Relaxed structures: Pt8GeSi7

Shear strain was applied to Pt8GeSi7 between [100] and [001]. The strain is the decrease of the right angle between them, in hundredths of a radian. Indices refer to the conventional cell of the ordered crystal (Pm). Only the atoms relaxed in the strained cells.

Pt8GeSi7 (Pm), +1.5% shear strain between [100] and [001], relaxed in PBEsol (VASP):
{"group": "Pm", "cell": {"a": 5.608, "b": 7.239, "c": 5.934, "beta": 90.77}, "sites": [["Ge", "1b", 0.822, 0.5, 0.5874], ["Pt", "1a", 0.0015, 0, 0.1965], ["Pt", "1a", 0.5026, 0, 0.3059], ["Pt", "1b", 0.0052, 0.5, 0.1859], ["Pt", "1b", 0.4988, 0.5, 0.2994], ["Pt", "2c", 0.0009, 0.2423, 0.8136], ["Pt", "2c", 0.4946, 0.2461, 0.6932], ["Si", "1a", 0.3198, 0, 0.9175], ["Si", "1a", 0.8214, 0, 0.5848], ["Si", "1b", 0.321, 0.5, 0.9115], ["Si", "2c", 0.1784, 0.25, 0.4147], ["Si", "2c", 0.68, 0.2504, 0.0841]]}

Pt8GeSi7 (Pm), +3% shear strain between [100] and [001], relaxed in PBEsol (VASP):
{"group": "Pm", "cell": {"a": 5.608, "b": 7.239, "c": 5.934, "beta": 91.62}, "sites": [["Ge", "1b", 0.8227, 0.5, 0.5873], ["Pt", "1a", 0.0011, 0, 0.1961], ["Pt", "1a", 0.5026, 0, 0.3056], ["Pt", "1b", 0.0048, 0.5, 0.1857], ["Pt", "1b", 0.499, 0.5, 0.2987], ["Pt", "2c", 0.0013, 0.2425, 0.8143], ["Pt", "2c", 0.4945, 0.2461, 0.6935], ["Si", "1a", 0.3193, 0, 0.9172], ["Si", "1a", 0.8224, 0, 0.5845], ["Si", "1b", 0.32, 0.5, 0.9111], ["Si", "2c", 0.1776, 0.25, 0.4147], ["Si", "2c", 0.6806, 0.2503, 0.0844]]}

Pt8GeSi7 (Pm), +4.5% shear strain between [100] and [001], relaxed in PBEsol (VASP):
{"group": "Pm", "cell": {"a": 5.609, "b": 7.239, "c": 5.935, "beta": 92.48}, "sites": [["Ge", "1b", 0.8235, 0.5, 0.5872], ["Pt", "1a", 0.0006, 0, 0.1956], ["Pt", "1a", 0.5026, 0, 0.3053], ["Pt", "1b", 0.0043, 0.5, 0.1854], ["Pt", "1b", 0.499, 0.5, 0.298], ["Pt", "2c", 0.0017, 0.2426, 0.815], ["Pt", "2c", 0.4946, 0.2461, 0.6939], ["Si", "1a", 0.3189, 0, 0.9168], ["Si", "1a", 0.8236, 0, 0.5843], ["Si", "1b", 0.3192, 0.5, 0.9105], ["Si", "2c", 0.1767, 0.2501, 0.4147], ["Si", "2c", 0.6812, 0.2503, 0.0848]]}
